Relaxed structures: Ta6C5Si

Films of Ta6C5Si with (100) faces were cut to different thicknesses. Each has the bulk's composition, and bare surfaces. Indices refer to the conventional cell of the ordered crystal (C2/m). On the cubic axes of the simpler crystal in which C and Si aren't told apart, (100) is of the type {110}. The in-plane lattice was held at the bulk's, and all atoms relaxed.

The (100) surface of Ta6C5Si (C2/m), 4.9 Å film, relaxed in PBE:
12
Lattice="4.6109 0 0 0 6.5161 0 0 0 16.4708" pbc="T T F"
C 2.305 3.307 6.665
Ta 0 3.482 6.711
Ta 0 6.3 6.711
C 2.305 6.475 6.665
Si 0 1.633 8.235
Ta 2.305 1.633 8.235
C 0 4.891 8.235
Ta 2.305 4.891 8.235
C 2.305 3.307 9.806
Ta 0 3.482 9.76
Ta 0 6.3 9.76
C 2.305 6.475 9.806

The (100) surface of Ta6C5Si (C2/m), 9.7 Å film, relaxed in PBE:
24
Lattice="4.6109 0 0 0 6.5161 0 0 0 21.3285" pbc="T T F"
C 2.305 3.312 6.707
Ta 0 3.514 6.748
Ta 0 6.26 6.739
C 2.305 6.455 6.698
Ta 2.305 1.612 8.036
Si 0 1.627 8.143
Ta 2.305 4.89 8.195
C 0 4.895 8.322
C 2.305 3.265 9.845
C 2.305 0.004 9.874
Ta 0 3.343 9.925
Ta 0 6.442 9.94
Ta 2.305 1.715 11.388
Ta 2.305 4.814 11.404
C 0 1.638 11.455
C 0 4.892 11.483
C 2.305 3.262 13.007
Ta 0 3.267 13.134
Si 2.305 0.015 13.185
Ta 0 0.029 13.292
C 0 1.703 14.631
Ta 2.305 1.898 14.59
Ta 2.305 4.644 14.58
C 0 4.845 14.622

The (100) surface of Ta6C5Si (C2/m), 14.6 Å film, relaxed in PBE:
36
Lattice="4.6109 0 0 0 6.5161 0 0 0 26.1863" pbc="T T F"
C 2.305 3.333 6.727
C 2.305 6.471 6.715
Ta 0 3.526 6.764
Ta 0 6.282 6.757
Ta 2.305 1.641 8.063
Si 0 1.639 8.159
Ta 2.305 4.914 8.2
C 0 4.902 8.33
C 2.305 3.264 9.83
C 2.305 0.003 9.903
Ta 0 3.338 9.961
Ta 0 6.449 9.959
Ta 2.305 1.764 11.4
Ta 2.305 4.781 11.388
C 0 1.654 11.482
C 0 4.879 11.517
Ta 0 0.008 13.093
Si 2.305 0.008 13.093
Ta 0 3.266 13.093
C 2.305 3.266 13.093
C 0 1.653 14.669
C 0 4.878 14.705
Ta 2.305 1.752 14.798
Ta 2.305 4.769 14.787
Ta 0 0.084 16.227
Ta 0 3.194 16.225
C 2.305 0.013 16.283
C 2.305 3.269 16.356
C 0 1.631 17.856
Ta 2.305 1.619 17.986
Si 0 4.894 18.027
Ta 2.305 4.891 18.123
Ta 0 0.251 19.429
Ta 0 3.007 19.422
C 2.305 0.062 19.472
C 2.305 3.199 19.46
